Computed properties of ScZrV2Sb2 (I4mm)

The starting structure is a calculated one from the Open Quantum Materials Database.

Method
Structure relaxed by r2SCAN in our DFT code. Relaxed separately: the hybrid HSE06 (our DFT code) and PBEsol (our DFT code).

Computing times, on virtual CPUs of a shared AMD EPYC server
Method | k-points | One run
r2SCAN (our DFT code) | 9×9×9 | 2.1 min on 1 CPU
PBEsol (our DFT code) | 9×9×9 | 46 s on 1 CPU
r2SCAN+SOC (our DFT code) | 9×9×9 | 2.7 min on 1 CPU
SCAN+rVV10 (VASP) | 9×9×9 | not given
HSE06 (our DFT code) | 7×7×7 | 94 s on 4 CPUs
HSE12s (our DFT code) | 7×7×7 | 71 s on 4 CPUs
PBEsol+DMFT (w2dynamics) | 10×10×10 | not given
One run is the wall time to compute the 6-atom cell from scratch, at fixed geometry with those k-points, plus any analysis of its bands, orbitals and charges, which differs between methods. DMFT's k-points and times are for primitive cells, which can have fewer atoms, and one run covers its bands and all the iterations of its loop.

HSE06 tends to make a metal's bands too wide and its moments too large, so a GGA is often nearer to measurement. The density of states is a broadened average over interpolated bands, and can be 20% or more from the value at the Fermi level itself.

Structure
The crystal is tetragonal (I4mm). Its primitive cell in POSCAR format:
ScZrV2Sb2
1.0
0 -3.9793 0
-3.9793 0 0
1.9897 -1.9897 -7.364
Sc V Zr Sb
1 2 1 2
Direct
0.0006 0.9994 0.9989
0.6706 0.8294 0.6589
0.1706 0.3294 0.6589
0.3375 0.6625 0.3251
0.5403 0.4597 0.9194
0.8008 0.1992 0.3984

Stability
At 0 K, r2SCAN finds no imaginary vibration at the zone centre, though the machine-learned potential PET-OMAD-S finds it unstable, with imaginary vibration in a supercell of 24 atoms (down to 164i cm⁻¹).

Properties
Property | Method and value
Formation energy (eV/atom) | r2SCAN gives −0.586, HSE06 gives −0.649, PBEsol gives −0.537
Volume per atom (Å³) | r2SCAN gives 19.43, HSE06 gives 19.11, PBEsol gives 18.88
Bulk modulus (GPa) | HSE06 gives 129, PBEsol gives 126
Density of states at E_F (states/eV per atom) | r2SCAN gives 0.53, HSE06 gives 0.42, PBEsol gives 0.54
Shear modulus (GPa) | HSE06 gives 63, PBEsol gives 57
Debye temperature from elasticity (K) | HSE06 gives 372, PBEsol gives 355

It has no band gap in r2SCAN, and the states at the Fermi level are mainly V d. It has none in HSE06 or HSE12s either. Dynamical mean-field theory (PBEsol+DMFT in w2dynamics; U = 4.9 eV and J = 0.64 eV on V d; a static U of 2 eV on Sb p) describes the paramagnet at 600 K. Such results depend on U and J, and some true Mott insulators stay metals. The paramagnet is a Fermi liquid. It has a mass enhancement of 1.3 and no large unscreened d moment.